Relaxed structures: Ni2Si3

In Ni2Si3, one Ni atom in 12 was replaced by Al, Co or Pt. All runs used one cell of 30 atoms, in which the atoms and the lattice relaxed.

Ni2Si3 (P63/mmc), relaxed in r2SCAN+rVV10:
{"group": "P6_3/mmc", "cell": {"a": 3.649, "c": 11.062}, "sites": [["Ni", "4f", "1/3", "2/3", 0.6431], ["Si", "2b", 0, 0, 0.25], ["Si", "4f", "1/3", "2/3", 0.0642]]}

Ni2Si3 (P63/mmc), relaxed in HSE06:
{"group": "P6_3/mmc", "cell": {"a": 3.642, "c": 11.113}, "sites": [["Ni", "4f", "1/3", "2/3", 0.6429], ["Si", "2b", 0, 0, 0.25], ["Si", "4f", "1/3", "2/3", 0.064]]}

Al substituting for Ni in Ni2Si3 (P63/mmc), 1 in 12, relaxed in r2SCAN:
{"group": "P31m", "cell": {"a": 6.399, "c": 11.113}, "sites": [["Al", "1a", 0, 0, 0.1518], ["Ni", "1a", 0, 0, 0.3547], ["Ni", "2b", "1/3", "2/3", 0.1438], ["Ni", "2b", "1/3", "2/3", 0.3624], ["Ni", "3c", 0, 0.3331, 0.8529], ["Ni", "3c", 0, 0.3333, 0.6403], ["Si", "1a", 0, 0, 0.5667], ["Si", "1a", 0, 0, 0.9283], ["Si", "2b", "1/3", "2/3", 0.5676], ["Si", "2b", "1/3", "2/3", 0.9302], ["Si", "3c", 0, 0.3314, 0.4353], ["Si", "3c", 0, 0.3513, 0.0558], ["Si", "3c", 0, 0.6455, 0.2701], ["Si", "3c", 0, 0.6666, 0.7424]]}

Al substituting for Ni in Ni2Si3 (P63/mmc), 1 in 12, relaxed in PBEsol:
{"group": "P31m", "cell": {"a": 6.392, "c": 11.091}, "sites": [["Al", "1a", 0, 0, 0.1512], ["Ni", "1a", 0, 0, 0.3544], ["Ni", "2b", "1/3", "2/3", 0.144], ["Ni", "2b", "1/3", "2/3", 0.3622], ["Ni", "3c", 0, 0.3333, 0.6408], ["Ni", "3c", 0, 0.3334, 0.8533], ["Si", "1a", 0, 0, 0.5673], ["Si", "1a", 0, 0, 0.9267], ["Si", "2b", "1/3", "2/3", 0.5681], ["Si", "2b", "1/3", "2/3", 0.929], ["Si", "3c", 0, 0.331, 0.4349], ["Si", "3c", 0, 0.3523, 0.0571], ["Si", "3c", 0, 0.645, 0.268], ["Si", "3c", 0, 0.6666, 0.7439]]}

Al substituting for Ni in Ni2Si3 (P63/mmc), 1 in 12, relaxed in r2SCAN+rVV10:
{"group": "P31m", "cell": {"a": 6.386, "c": 11.092}, "sites": [["Al", "1a", 0, 0, 0.1518], ["Ni", "1a", 0, 0, 0.3547], ["Ni", "2b", "1/3", "2/3", 0.1439], ["Ni", "2b", "1/3", "2/3", 0.3623], ["Ni", "3c", 0, 0.3332, 0.8529], ["Ni", "3c", 0, 0.3333, 0.6404], ["Si", "1a", 0, 0, 0.5668], ["Si", "1a", 0, 0, 0.9282], ["Si", "2b", "1/3", "2/3", 0.5677], ["Si", "2b", "1/3", "2/3", 0.93], ["Si", "3c", 0, 0.3313, 0.4353], ["Si", "3c", 0, 0.3514, 0.056], ["Si", "3c", 0, 0.6456, 0.2697], ["Si", "3c", 0, 0.6666, 0.7427]]}

Al substituting for Ni in Ni2Si3 (P63/mmc), 1 in 12, relaxed in HSE06:
{"group": "P31m", "cell": {"a": 6.38, "c": 11.121}, "sites": [["Al", "1a", 0, 0, 0.1525], ["Ni", "1a", 0, 0, 0.3538], ["Ni", "2b", "1/3", "2/3", 0.1441], ["Ni", "2b", "1/3", "2/3", 0.3628], ["Ni", "3c", 0, 0.3319, 0.8531], ["Ni", "3c", 0, 0.3337, 0.6402], ["Si", "1a", 0, 0, 0.567], ["Si", "1a", 0, 0, 0.93], ["Si", "2b", "1/3", "2/3", 0.5675], ["Si", "2b", "1/3", "2/3", 0.9298], ["Si", "3c", 0, 0.3308, 0.4356], ["Si", "3c", 0, 0.3513, 0.0555], ["Si", "3c", 0, 0.6434, 0.2695], ["Si", "3c", 0, 0.6666, 0.7424]]}

Co substituting for Ni in Ni2Si3 (P63/mmc), 1 in 12, relaxed in r2SCAN:
{"group": "P31m", "cell": {"a": 6.32, "c": 11.102}, "sites": [["Co", "1a", 0, 0, 0.1426], ["Ni", "1a", 0, 0, 0.3574], ["Ni", "2b", "1/3", "2/3", 0.1432], ["Ni", "2b", "1/3", "2/3", 0.3562], ["Ni", "3c", 0, 0.3332, 0.8569], ["Ni", "3c", 0, 0.334, 0.6434], ["Si", "1a", 0, 0, 0.5644], ["Si", "1a", 0, 0, 0.938], ["Si", "2b", "1/3", "2/3", 0.5635], ["Si", "2b", "1/3", "2/3", 0.9368], ["Si", "3c", 0, 0.3293, 0.065], ["Si", "3c", 0, 0.3338, 0.4364], ["Si", "3c", 0, 0.6674, 0.7509], ["Si", "3c", 0, 0.6703, 0.2467]]}

Co substituting for Ni in Ni2Si3 (P63/mmc), 1 in 12, relaxed in PBEsol:
{"group": "P31m", "cell": {"a": 6.311, "c": 11.089}, "sites": [["Co", "1a", 0, 0, 0.1428], ["Ni", "1a", 0, 0, 0.3575], ["Ni", "2b", "1/3", "2/3", 0.1433], ["Ni", "2b", "1/3", "2/3", 0.356], ["Ni", "3c", 0, 0.3332, 0.8568], ["Ni", "3c", 0, 0.334, 0.6435], ["Si", "1a", 0, 0, 0.5652], ["Si", "1a", 0, 0, 0.9373], ["Si", "2b", "1/3", "2/3", 0.5643], ["Si", "2b", "1/3", "2/3", 0.936], ["Si", "3c", 0, 0.3294, 0.0657], ["Si", "3c", 0, 0.3339, 0.4355], ["Si", "3c", 0, 0.6673, 0.7508], ["Si", "3c", 0, 0.6704, 0.2471]]}

Co substituting for Ni in Ni2Si3 (P63/mmc), 1 in 12, relaxed in r2SCAN+rVV10:
{"group": "P31m", "cell": {"a": 6.309, "c": 11.08}, "sites": [["Co", "1a", 0, 0, 0.1427], ["Ni", "1a", 0, 0, 0.3574], ["Ni", "2b", "1/3", "2/3", 0.1433], ["Ni", "2b", "1/3", "2/3", 0.3561], ["Ni", "3c", 0, 0.3332, 0.8568], ["Ni", "3c", 0, 0.334, 0.6435], ["Si", "1a", 0, 0, 0.5645], ["Si", "1a", 0, 0, 0.9379], ["Si", "2b", "1/3", "2/3", 0.5637], ["Si", "2b", "1/3", "2/3", 0.9366], ["Si", "3c", 0, 0.3294, 0.0651], ["Si", "3c", 0, 0.3338, 0.4362], ["Si", "3c", 0, 0.6674, 0.7508], ["Si", "3c", 0, 0.6702, 0.2469]]}

Co substituting for Ni in Ni2Si3 (P63/mmc), 1 in 12, relaxed in HSE06:
{"group": "P31m", "cell": {"a": 6.296, "c": 11.127}, "sites": [["Co", "1a", 0, 0, 0.142], ["Ni", "1a", 0, 0, 0.3578], ["Ni", "2b", "1/3", "2/3", 0.1431], ["Ni", "2b", "1/3", "2/3", 0.3562], ["Ni", "3c", 0, 0.3331, 0.8571], ["Ni", "3c", 0, 0.3341, 0.6434], ["Si", "1a", 0, 0, 0.5643], ["Si", "1a", 0, 0, 0.9383], ["Si", "2b", "1/3", "2/3", 0.5633], ["Si", "2b", "1/3", "2/3", 0.9373], ["Si", "3c", 0, 0.3291, 0.0651], ["Si", "3c", 0, 0.334, 0.4366], ["Si", "3c", 0, 0.6676, 0.7509], ["Si", "3c", 0, 0.6714, 0.2463]]}

Pt substituting for Ni in Ni2Si3 (P63/mmc), 1 in 12, relaxed in r2SCAN:
{"group": "P31m", "cell": {"a": 6.369, "c": 11.176}, "sites": [["Ni", "1a", 0, 0, 0.3649], ["Ni", "2b", "1/3", "2/3", 0.1434], ["Ni", "2b", "1/3", "2/3", 0.3585], ["Ni", "3c", 0, 0.3338, 0.6422], ["Ni", "3c", 0, 0.3369, 0.8541], ["Pt", "1a", 0, 0, 0.1416], ["Si", "1a", 0, 0, 0.5669], ["Si", "1a", 0, 0, 0.9231], ["Si", "2b", "1/3", "2/3", 0.565], ["Si", "2b", "1/3", "2/3", 0.9334], ["Si", "3c", 0, 0.334, 0.4375], ["Si", "3c", 0, 0.3473, 0.0579], ["Si", "3c", 0, 0.6568, 0.2615], ["Si", "3c", 0, 0.668, 0.7478]]}

Pt substituting for Ni in Ni2Si3 (P63/mmc), 1 in 12, relaxed in PBEsol:
{"group": "P31m", "cell": {"a": 6.36, "c": 11.162}, "sites": [["Ni", "1a", 0, 0, 0.3648], ["Ni", "2b", "1/3", "2/3", 0.1437], ["Ni", "2b", "1/3", "2/3", 0.3583], ["Ni", "3c", 0, 0.3338, 0.6425], ["Ni", "3c", 0, 0.3369, 0.8543], ["Pt", "1a", 0, 0, 0.1418], ["Si", "1a", 0, 0, 0.5676], ["Si", "1a", 0, 0, 0.9229], ["Si", "2b", "1/3", "2/3", 0.5657], ["Si", "2b", "1/3", "2/3", 0.9325], ["Si", "3c", 0, 0.334, 0.437], ["Si", "3c", 0, 0.3479, 0.0591], ["Si", "3c", 0, 0.6566, 0.2597], ["Si", "3c", 0, 0.6679, 0.7481]]}

Pt substituting for Ni in Ni2Si3 (P63/mmc), 1 in 12, relaxed in r2SCAN+rVV10:
{"group": "P31m", "cell": {"a": 6.357, "c": 11.154}, "sites": [["Ni", "1a", 0, 0, 0.3648], ["Ni", "2b", "1/3", "2/3", 0.1436], ["Ni", "2b", "1/3", "2/3", 0.3585], ["Ni", "3c", 0, 0.3338, 0.6423], ["Ni", "3c", 0, 0.3369, 0.854], ["Pt", "1a", 0, 0, 0.1416], ["Si", "1a", 0, 0, 0.567], ["Si", "1a", 0, 0, 0.923], ["Si", "2b", "1/3", "2/3", 0.5652], ["Si", "2b", "1/3", "2/3", 0.9332], ["Si", "3c", 0, 0.334, 0.4374], ["Si", "3c", 0, 0.3474, 0.0581], ["Si", "3c", 0, 0.6567, 0.2614], ["Si", "3c", 0, 0.668, 0.7478]]}

Pt substituting for Ni in Ni2Si3 (P63/mmc), 1 in 12, relaxed in HSE06:
{"group": "P31m", "cell": {"a": 6.346, "c": 11.2}, "sites": [["Ni", "1a", 0, 0, 0.3652], ["Ni", "2b", "1/3", "2/3", 0.1434], ["Ni", "2b", "1/3", "2/3", 0.3585], ["Ni", "3c", 0, 0.3335, 0.6423], ["Ni", "3c", 0, 0.3367, 0.8544], ["Pt", "1a", 0, 0, 0.1418], ["Si", "1a", 0, 0, 0.5665], ["Si", "1a", 0, 0, 0.9235], ["Si", "2b", "1/3", "2/3", 0.5649], ["Si", "2b", "1/3", "2/3", 0.9334], ["Si", "3c", 0, 0.3344, 0.4378], ["Si", "3c", 0, 0.3473, 0.058], ["Si", "3c", 0, 0.6569, 0.2601], ["Si", "3c", 0, 0.6683, 0.7482]]}
